Relaxed structures: Ce2ZrO6

In Ce2ZrO6, every Ce atom was replaced by Ti, Pb or Th. Each began in the structure of Ce2ZrO6, and the atoms and the lattice relaxed within its symmetry.

Ce2ZrO6 (P-3m1), relaxed in PBEsol (VASP):
{"group": "P-3m1", "cell": {"a": 3.758, "c": 9.085}, "sites": [["Ce", "2d", "1/3", "2/3", 0.3251], ["O", "2c", 0, 0, 0.2356], ["O", "2d", "1/3", "2/3", 0.0704], ["O", "2d", "1/3", "2/3", 0.5873], ["Zr", "1a", 0, 0, 0]]}

Ce2ZrO6 (P-3m1), relaxed in r2SCAN (VASP):
{"group": "P-3m1", "cell": {"a": 3.779, "c": 9.153}, "sites": [["Ce", "2d", "1/3", "2/3", 0.3248], ["O", "2c", 0, 0, 0.2348], ["O", "2d", "1/3", "2/3", 0.0705], ["O", "2d", "1/3", "2/3", 0.5877], ["Zr", "1a", 0, 0, 0]]}

Ti2ZrO6 (P-3m1), unstable to distortion according to a learned potential, relaxed in PBEsol (VASP):
{"group": "P-3m1", "cell": {"a": 3.486, "c": 8.304}, "sites": [["O", "2c", 0, 0, 0.2676], ["O", "2d", "1/3", "2/3", 0.0933], ["O", "2d", "1/3", "2/3", 0.5805], ["Ti", "2d", "1/3", "2/3", 0.344], ["Zr", "1a", 0, 0, 0]]}

Ti2ZrO6 (P-3m1), unstable to distortion according to a learned potential, relaxed in r2SCAN (VASP):
{"group": "P-3m1", "cell": {"a": 3.497, "c": 8.362}, "sites": [["O", "2c", 0, 0, 0.2669], ["O", "2d", "1/3", "2/3", 0.0932], ["O", "2d", "1/3", "2/3", 0.5801], ["Ti", "2d", "1/3", "2/3", 0.3436], ["Zr", "1a", 0, 0, 0]]}

Pb2ZrO6 (P-3m1), unstable to distortion according to a learned potential, relaxed in r2SCAN (VASP):
{"group": "P-3m1", "cell": {"a": 3.597, "c": 9.749}, "sites": [["O", "2c", 0, 0, 0.2345], ["O", "2d", "1/3", "2/3", 0.0765], ["O", "2d", "1/3", "2/3", 0.587], ["Pb", "2d", "1/3", "2/3", 0.3242], ["Zr", "1a", 0, 0, 0]]}

Th2ZrO6 (P-3m1), unstable to distortion according to a learned potential, relaxed in r2SCAN (VASP):
{"group": "P-3m1", "cell": {"a": 3.88, "c": 9.286}, "sites": [["O", "2c", 0, 0, 0.2303], ["O", "2d", "1/3", "2/3", 0.0658], ["O", "2d", "1/3", "2/3", 0.5894], ["Th", "2d", "1/3", "2/3", 0.321], ["Zr", "1a", 0, 0, 0]]}

Pb2ZrO6 (P-3m1), held on the lattice of Ce2ZrO6, relaxed in PBEsol (VASP):
{"group": "P-3m1", "cell": {"a": 3.758, "c": 9.085}, "sites": [["O", "2c", 0, 0, 0.24], ["O", "2d", "1/3", "2/3", 0.0741], ["O", "2d", "1/3", "2/3", 0.5863], ["Pb", "2d", "1/3", "2/3", 0.3287], ["Zr", "1a", 0, 0, 0]]}

Pb2ZrO6 (P-3m1), held on the lattice of Ce2ZrO6, relaxed in r2SCAN (VASP):
{"group": "P-3m1", "cell": {"a": 3.779, "c": 9.152}, "sites": [["O", "2c", 0, 0, 0.2402], ["O", "2d", "1/3", "2/3", 0.0749], ["O", "2d", "1/3", "2/3", 0.5864], ["Pb", "2d", "1/3", "2/3", 0.3287], ["Zr", "1a", 0, 0, 0]]}
